Computed properties of Ag3Cu3SnP (Pmm2)

Ag3Cu3SnP was built from Ag3Cu3SnSb (Pmm2; itself made from Ag3Sn by substitution) by replacing Sb by P.

Method
Structure relaxed by PBEsol in the program GPAW. Relaxed separately: PBE (VASP).

Computing times, on virtual CPUs of a shared server
Method | k-points | One run
PBEsol (GPAW) | 9×7×8 | 2.3 min on 6 CPUs
PBE (VASP) | 9×7×8 | not given
One run is the wall time to compute the 8-atom cell from scratch, at fixed geometry with those k-points, plus any analysis of its bands, orbitals and charges, which differs between methods.

A machine-learned potential finds that this structure, once disturbed, distorts and gains at least 47 meV per atom. The density of states is a broadened average over interpolated bands, and can be 20% or more from the value at the Fermi level itself. The formation energy's elemental references include orthorhombic P.

Structure
data_Ag3Cu3SnP
_symmetry_space_group_name_H-M 'Pmm2'
_symmetry_Int_Tables_number 25
_cell_length_a 4.303
_cell_length_b 5.851
_cell_length_c 4.842
_cell_angle_alpha 90
_cell_angle_beta 90
_cell_angle_gamma 90
loop_
_atom_site_label
_atom_site_fract_x
_atom_site_fract_y
_atom_site_fract_z
Cu1 0.5 0 0.6408
Cu2 0.5 0.2173 0.1767
Ag1 0 0.5 0.3141
Ag2 0 0.2338 0.8401
Sn1 0.5 0.5 0.6835
P1 0 0 0.3279

Stability
In PBEsol it is unstable against its elements.

Properties
Formation energy (eV/atom): PBEsol gives 0.097, PBE gives 0.124
Volume per atom (Å³): PBEsol gives 15.24, PBE gives 16.23
Density of states at E_F (states/eV per atom): PBEsol gives 0.24, PBE gives 0.24

It has no band gap in PBEsol. The machine-learned potential PET-OMat-S has no result, as it relaxes the crystal to another structure.